Relaxed structures: Al2Cu

In Al2Cu, a fraction x of the Al atoms was replaced by Sn. Every composition used one cell of 6 atoms with 4 of these sites, and the atoms and the lattice relaxed.

Al3SnCu2 (Fmm2), relaxed in PBEsol (our DFT code):
{"group": "Fmm2", "cell": {"a": 5.058, "b": 8.707, "c": 8.608}, "sites": [["Al", "4a", 0, 0, 0.3291], ["Al", "8c", 0, 0.1614, 0.002], ["Cu", "8b", 0.25, 0.25, 0.2584], ["Sn", "4a", 0, 0, 0.6501]]}

Al3SnCu2 (Fmm2), relaxed in optB86b-vdW (VASP):
{"group": "Fmm2", "cell": {"a": 5.12, "b": 8.771, "c": 8.665}, "sites": [["Al", "4a", 0, 0, 0.3274], ["Al", "8c", 0, 0.1607, 0.0025], ["Cu", "8b", 0.25, 0.25, 0.2593], ["Sn", "4a", 0, 0, 0.6488]]}

Al3SnCu2 (Fmm2), relaxed in r2SCAN+SOC (our DFT code):
{"group": "Fmm2", "cell": {"a": 5.061, "b": 8.773, "c": 8.559}, "sites": [["Al", "4a", 0, 0, 0.3265], ["Al", "8c", 0, 0.1611, 0.003], ["Cu", "8b", 0.25, 0.25, 0.2589], ["Sn", "4a", 0, 0, 0.6498]]}

AlSnCu (Ima2), relaxed in PBEsol (our DFT code):
{"group": "Ima2", "cell": {"a": 5.202, "b": 6.298, "c": 6.277}, "sites": [["Al", "4b", 0.25, 0.6693, 0.0831], ["Cu", "4a", 0, 0, 0.2623], ["Sn", "4b", 0.25, 0.154, 0.9046]]}

AlSnCu (Ima2), relaxed in optB86b-vdW (VASP):
{"group": "Ima2", "cell": {"a": 5.261, "b": 6.362, "c": 6.336}, "sites": [["Al", "4b", 0.25, 0.6703, 0.0827], ["Cu", "4a", 0, 0, 0.2634], ["Sn", "4b", 0.25, 0.1531, 0.9039]]}

AlSnCu (Ima2), relaxed in OFR2 (VASP):
{"group": "Ima2", "cell": {"a": 5.207, "b": 6.291, "c": 6.263}, "sites": [["Al", "4b", 0.25, 0.6703, 0.0827], ["Cu", "4a", 0, 0, 0.2629], ["Sn", "4b", 0.25, 0.1535, 0.9044]]}

AlSnCu (Ima2), relaxed in r2SCAN+SOC (our DFT code):
{"group": "Ima2", "cell": {"a": 5.219, "b": 6.313, "c": 6.285}, "sites": [["Al", "4b", 0.25, 0.6698, 0.0829], ["Cu", "4a", 0, 0, 0.2627], ["Sn", "4b", 0.25, 0.154, 0.9044]]}

AlSnCu (Ima2), relaxed in HSE06 (our DFT code):
{"group": "Ima2", "cell": {"a": 5.361, "b": 6.299, "c": 6.268}, "sites": [["Al", "4b", 0.25, 0.6729, 0.0823], ["Cu", "4a", 0, 0, 0.2637], ["Sn", "4b", 0.25, 0.1524, 0.904]]}

AlSnCu (Ima2), relaxed in WC (SIESTA):
{"group": "Ima2", "cell": {"a": 5.213, "b": 6.348, "c": 6.294}, "sites": [["Al", "4b", 0.25, 0.6712, 0.0829], ["Cu", "4a", 0, 0, 0.2634], ["Sn", "4b", 0.25, 0.1531, 0.9037]]}

AlSn3Cu2 (Fmm2), relaxed in PBEsol (our DFT code):
{"group": "Fmm2", "cell": {"a": 5.412, "b": 9.126, "c": 9.152}, "sites": [["Al", "4a", 0, 0, 0.6696], ["Cu", "8b", 0.25, 0.25, 0.2445], ["Sn", "4a", 0, 0, 0.3433], ["Sn", "8c", 0, 0.163, 0.999]]}

AlSn3Cu2 (Fmm2), relaxed in optB86b-vdW (VASP):
{"group": "Fmm2", "cell": {"a": 5.483, "b": 9.212, "c": 9.251}, "sites": [["Al", "4a", 0, 0, 0.6704], ["Cu", "8b", 0.25, 0.25, 0.2441], ["Sn", "4a", 0, 0, 0.3439], ["Sn", "8c", 0, 0.1633, 0.9988]]}

AlSn3Cu2 (Fmm2), relaxed in r2SCAN+SOC (our DFT code):
{"group": "Fmm2", "cell": {"a": 5.475, "b": 9.147, "c": 9.167}, "sites": [["Al", "4a", 0, 0, 0.671], ["Cu", "8b", 0.25, 0.25, 0.244], ["Sn", "4a", 0, 0, 0.3438], ["Sn", "8c", 0, 0.1637, 0.9987]]}

Sn2Cu (I4/mcm), relaxed in r2SCAN (our DFT code):
{"group": "I4/mcm", "cell": {"a": 6.706, "c": 5.558}, "sites": [["Cu", "4a", 0, 0, 0.25], ["Sn", "8h", 0.1648, 0.3352, 0]]}

Sn2Cu (I4/mcm), relaxed in PBEsol (our DFT code):
{"group": "I4/mcm", "cell": {"a": 6.656, "c": 5.509}, "sites": [["Cu", "4a", 0, 0, 0.25], ["Sn", "8h", 0.164, 0.336, 0]]}

Sn2Cu (I4/mcm), relaxed in optB86b-vdW (VASP):
{"group": "I4/mcm", "cell": {"a": 6.724, "c": 5.582}, "sites": [["Cu", "4a", 0, 0, 0.25], ["Sn", "8h", 0.1642, 0.3358, 0]]}

Sn2Cu (I4/mcm), relaxed in r2SCAN+SOC (our DFT code):
{"group": "I4/mcm", "cell": {"a": 6.702, "c": 5.561}, "sites": [["Cu", "4a", 0, 0, 0.25], ["Sn", "8h", 0.1648, 0.3352, 0]]}

Sn2Cu (I4/mcm), relaxed in HSE06 (our DFT code):
{"group": "I4/mcm", "cell": {"a": 6.753, "c": 5.537}, "sites": [["Cu", "4a", 0, 0, 0.25], ["Sn", "8h", 0.1621, 0.3379, 0]]}
